PbSi5N8 (R-3m)

PbSi5N8 was modelled from GeSi5N8 (R-3m; itself made from Si3N4 by substitution) by replacing Ge by Pb.

VASP relaxed the cell in PBE, with PBE PAW potentials (N, Si, Pb_d), a 520 eV cutoff, Gaussian smearing of 0.02 eV. That geometry also served for the hybrid PBE0@PBE (GPAW). A copy was also relaxed with the machine-learned potential PET-OMat-S.

Computing times, on virtual CPUs of a shared server
Method | k-points | One run
PBE (VASP) | 6×6×6 | not given
r2SCAN+rVV10 (VASP) | 6×6×6 | not given
PBE0@PBE (GPAW) | 4×4×4 | 10 min on 4 CPUs
PET-OMat-S | n/a | under 1 s on 1 CPU
One run is the wall time to compute the 14-atom cell from scratch, at fixed geometry with those k-points, plus any analysis of its bands, orbitals and charges, which differs between methods.

Spin-orbit coupling is left out of the properties listed below, though the crystal holds Pb.

Property | PBE | PBE0@PBE | PET-OMat-S
Band gap (eV) | 0.95 | 2.75 | n/a
Formation energy (eV/atom) | −0.338 | n/a | −0.405
Volume per atom (Å³) | 9.61 | n/a | 9.62
Bulk modulus (GPa) | 229 | n/a | 224
Harmonic-mean electron mass (m_e) | 0.296 | n/a | n/a
Shear modulus (GPa) | 180 | n/a | 183

In PBE the gap is indirect; the valence edge is mainly N p. In GPAW, PBE gives a formation energy of −0.285 eV/atom.

At 0 K, PBE finds no imaginary vibration at the zone centre.

The crystal is trigonal (R-3m). Its primitive cell in extended XYZ format, in Å:
14
Lattice="2.8456 1.6429 4.7967 -2.8456 1.6429 4.7967 0 -3.2859 4.7967" pbc="T T T"
N 0 0 3.521
N 1.428 -0.825 8.195
N -1.428 -0.825 8.195
N 0 1.649 8.195
N 1.428 0.825 6.194
N 0 -1.649 6.194
N 0 0 10.869
N -1.428 0.825 6.194
Si 1.423 0.821 2.398
Si 0 -1.643 2.398
Si -1.423 0.821 2.398
Si 0 0 8.881
Si 0 0 5.509
Pb 0 0 0

Pb has 6 N at 2.15 Å.